Relaxed structures: Sr3Ag8In3

In Sr3Ag8In3, one In atom in 6 (next to 6 Ag and 2 In) was replaced by Zn or Sn. All runs used one cell of 28 atoms, in which the atoms and the lattice relaxed.

Sr3Ag8In3 (C2/m), relaxed in HSE12:
{"group": "C2/m", "cell": {"a": 10.922, "b": 14.492, "c": 4.855, "beta": 116.02}, "sites": [["Ag", "8j", 0.1449, 0.17, 0.6452], ["Ag", "8j", 0.2154, 0.3649, 0.716], ["In", "2d", 0, 0.5, 0.5], ["In", "4i", 0.2104, 0.5, 0.2097], ["Sr", "2a", 0, 0, 0], ["Sr", "4g", 0, 0.297, 0]]}

Zn substituting for In (next to 6 Ag and 2 In) in Sr3Ag8In3 (C2/m), 1 in 6, relaxed in r2SCAN:
28
Lattice="-2.3768 4.9257 -7.0229 2.3768 -4.9257 -7.0229 -9.5655 -0.0281 0" pbc="T T T"
Ag -2.399 -1.409 -11.757
Ag -7.179 -1.433 -11.647
Ag -7.174 1.364 -11.64
Ag -2.381 1.397 -11.643
Sr -0.009 -0.005 -9.865
Sr -4.775 0.007 -9.83
Ag -2.404 -2.164 -8.971
Ag -7.181 -2.167 -8.906
Ag -7.143 2.131 -8.887
Ag -2.406 2.137 -8.863
In -4.779 -2.141 -7.023
In -0.015 -2.071 -7.023
In -7.122 0 -7.023
In -2.44 -0.032 -7.023
In -9.558 2.058 -7.023
Zn -4.776 2.145 -7.023
Sr -7.128 4.908 -7.023
Sr -2.402 4.918 -7.023
Ag -7.143 2.131 -5.159
Ag -2.406 2.137 -5.183
Ag -7.181 -2.167 -5.14
Ag -2.404 -2.164 -5.075
Sr -4.775 0.007 -4.216
Sr -0.009 -0.005 -4.181
Ag -7.179 -1.433 -2.399
Ag -7.174 1.364 -2.406
Ag -2.381 1.397 -2.403
Ag -2.399 -1.409 -2.289

Zn substituting for In (next to 6 Ag and 2 In) in Sr3Ag8In3 (C2/m), 1 in 6, relaxed in PBEsol:
28
Lattice="-2.3569 4.8715 -6.9221 2.3569 -4.8715 -6.9221 -9.4725 -0.0216 0" pbc="T T T"
Ag -2.372 -1.385 -11.573
Ag -7.112 -1.428 -11.452
Ag -7.11 1.354 -11.448
Ag -2.355 1.4 -11.443
Sr -4.728 0.008 -9.698
Sr -0.01 -0.005 -9.727
Ag -2.382 -2.139 -8.834
Ag -7.108 -2.138 -8.745
Ag -7.072 2.12 -8.737
Ag -2.39 2.116 -8.699
In -4.723 -2.138 -6.922
In -0.018 -2.062 -6.922
In -7.038 0.009 -6.922
In -2.422 -0.043 -6.922
In -9.464 2.052 -6.922
Zn -4.732 2.122 -6.922
Sr -2.389 4.865 -6.922
Ag -7.108 -2.138 -5.099
Ag -7.072 2.12 -5.107
Ag -2.39 2.116 -5.145
Ag -2.382 -2.139 -5.01
Sr -4.728 0.008 -4.146
Sr -0.01 -0.005 -4.118
Ag -7.112 -1.427 -2.392
Ag -7.11 1.354 -2.396
Ag -2.355 1.4 -2.402
Ag -2.372 -1.385 -2.271
Sr -4.697 -0.011 0

Sn substituting for In (next to 6 Ag and 2 In) in Sr3Ag8In3 (C2/m), 1 in 6, relaxed in r2SCAN:
28
Lattice="-2.3798 4.9325 -7.1439 2.3798 -4.9325 -7.1439 -9.5397 -0.01 0" pbc="T T T"
Ag -2.385 -1.39 -11.887
Ag -7.159 1.389 -11.862
Ag -2.377 1.405 -11.855
Ag -7.157 -1.408 -11.845
Sr -4.765 0.005 -10.024
Sr -0.005 0 -10.032
Ag -7.153 -2.142 -9.063
Ag -2.391 -2.139 -9.123
Ag -7.164 2.138 -9.114
Ag -2.371 2.141 -9.096
In -4.747 -2.129 -7.144
In -0.017 -2.132 -7.144
In -7.153 0.013 -7.144
In -2.388 -0.011 -7.144
In -9.54 2.105 -7.144
Sn -4.777 2.06 -7.144
Sr -7.134 4.917 -7.144
Sr -2.394 4.917 -7.144
Ag -7.153 -2.142 -5.225
Ag -2.391 -2.139 -5.164
Ag -7.164 2.138 -5.174
Ag -2.371 2.141 -5.192
Sr -4.765 0.005 -4.263
Sr -0.005 0 -4.256
Ag -7.157 -1.408 -2.443
Ag -2.385 -1.39 -2.401
Ag -7.159 1.389 -2.426
Ag -2.377 1.405 -2.433

Sn substituting for In (next to 6 Ag and 2 In) in Sr3Ag8In3 (C2/m), 1 in 6, relaxed in PBEsol:
28
Lattice="-2.3596 4.8734 -7.0385 2.3597 -4.8734 -7.0385 -9.4569 -0.0089 0" pbc="T T T"
Ag -7.096 -1.399 -11.65
Ag -2.363 -1.378 -11.701
Ag -7.097 1.378 -11.67
Ag -2.356 1.396 -11.659
Sr -4.724 0.002 -9.888
Sr -0.004 0 -9.892
Ag -2.37 -2.112 -8.976
Ag -7.1 2.112 -8.956
Ag -7.091 -2.115 -8.913
Ag -2.353 2.112 -8.936
In -4.708 -2.106 -7.039
In -0.018 -2.113 -7.039
In -7.098 0.009 -7.038
In -2.36 -0.018 -7.039
Sn -4.734 2.043 -7.039
In -9.455 2.096 -7.038
Sr -2.372 4.866 -7.039
Ag -7.091 -2.115 -5.164
Ag -2.37 -2.112 -5.101
Ag -7.1 2.112 -5.121
Ag -2.353 2.112 -5.141
Sr -4.724 0.002 -4.189
Sr -0.004 0 -4.185
Ag -7.096 -1.399 -2.427
Ag -2.363 -1.378 -2.376
Ag -7.097 1.378 -2.407
Ag -2.356 1.396 -2.418
Sr -4.716 -0.005 0

Sn substituting for In (next to 6 Ag and 2 In) in Sr3Ag8In3 (C2/m), 1 in 6, relaxed in HSE12:
28
Lattice="-2.4069 4.9148 -7.2658 2.4069 -4.9148 -7.2658 -9.6619 -0.0164 0" pbc="T T T"
Ag -2.414 -1.416 -12.099
Ag -7.253 1.411 -12.063
Ag -7.253 -1.436 -12.039
Ag -2.405 1.429 -12.046
Sr -4.827 0.003 -10.206
Sr -0.005 -0.002 -10.215
Ag -2.424 -2.109 -9.279
Ag -7.252 2.107 -9.26
Ag -7.25 -2.117 -9.19
Ag -2.399 2.106 -9.227
In -4.808 -2.103 -7.266
In -0.015 -2.119 -7.266
In -7.241 0.024 -7.266
In -2.422 -0.025 -7.266
Sn -4.837 2.023 -7.266
In -9.66 2.08 -7.266
Sr -7.22 4.898 -7.266
Sr -2.422 4.896 -7.266
Ag -7.25 -2.117 -5.342
Ag -2.424 -2.109 -5.252
Ag -7.252 2.107 -5.272
Ag -2.399 2.106 -5.304
Sr -4.827 0.003 -4.326
Sr -0.005 -0.002 -4.317
Ag -7.253 -1.436 -2.493
Ag -7.253 1.411 -2.468
Ag -2.405 1.429 -2.486
Ag -2.414 -1.416 -2.432
